Computed properties of MnFeAl (P4/nmm)

The starting structure is a calculated one from the Alexandria database (agm005624580).

We optimised the atoms and lattice with plane-wave PBEsol in our DFT code, keeping the symmetry. We then ran the hybrid HSE06 (our DFT code) and MVS (VASP) on the result. For comparison we relaxed it with the machine-learned potential PET-OMat-S.

Computing times, on virtual CPUs of a shared AMD EPYC server
Method | k-points | One run
PBEsol (our DFT code) | 14×14×4 | 60 s on 1 CPU
MVS (VASP) | 14×14×4 | not given
r2SCAN (our DFT code) | 14×14×4 | 51 s on 1 CPU
HSE06 (our DFT code) | 13×13×4 | 3.3 min on 8 CPUs
PET-OMat-S | n/a | under 1 s on 1 CPU
PBEsol+DMFT (w2dynamics) | 12×12×4 | not given
One run is the wall time to compute the 6-atom cell from scratch, at fixed geometry with those k-points, plus any analysis of its bands, orbitals and charges, which differs between methods. DMFT's k-points and times are for primitive cells, which can have fewer atoms, and one run covers its bands and all the iterations of its loop.

The formation energy's elemental references include antiferromagnetic fcc Mn. HSE06 tends to make a metal's bands too wide and its moments too large, so a GGA is often nearer to measurement. MVS is the meta-GGA “made very simple”, a forerunner of SCAN. The density of states is a broadened average over interpolated bands, and can be 20% or more from the value at the Fermi level itself. Bulk MnFeAl was computed with parallel spins. At its relaxed geometry under PBEsol, one antiparallel start ends within 15 meV per magnetic atom, so the true order is left open.

{"space_group": "P4/nmm (No. 129, origin choice 1)", "abc_angstrom": [2.798, 2.798, 8.73], "angles": [90, 90, 90], "sites": [["Al", "2c", 0, 0.5, 0.2533], ["Mn", "2c", 0.5, 0, 0.0706], ["Fe", "2c", 0.5, 0, 0.4259]]}

Property | Method and value
Formation energy (eV/atom) | PBEsol gives −0.247, PET-OMat-S gives −0.253
Spin moment per atom (μB) | PBEsol gives 0.59, HSE06 gives 1.93, MVS gives 1.76
Volume per atom (Å³) | PBEsol gives 11.39, PET-OMat-S gives 11.76
Bulk modulus (GPa) | PBEsol gives 179, PET-OMat-S gives 165
Density of states at E_F (states/eV per atom) | PBEsol gives 0.99, HSE06 gives 0.29, MVS gives 0.76
Shear modulus (GPa) | PBEsol gives 112, PET-OMat-S gives 96

It has no band gap in PBEsol, and the states at the Fermi level are mainly Fe d and Mn d. It has none in HSE06 either. Dynamical mean-field theory (PBEsol+DMFT in w2dynamics; U = 6.6 eV and J = 0.82 eV on Fe d; U = 6 eV and J = 0.76 eV on Mn d) describes the paramagnet at 600 K. Such results depend on U and J. The paramagnet is a metal whose quasiparticles are damped, so its mass enhancement is rough. It has a mass enhancement of 2.1 and unscreened d moments of up to 1.0 μB.

At 0 K, PBEsol finds no imaginary vibration at the zone centre.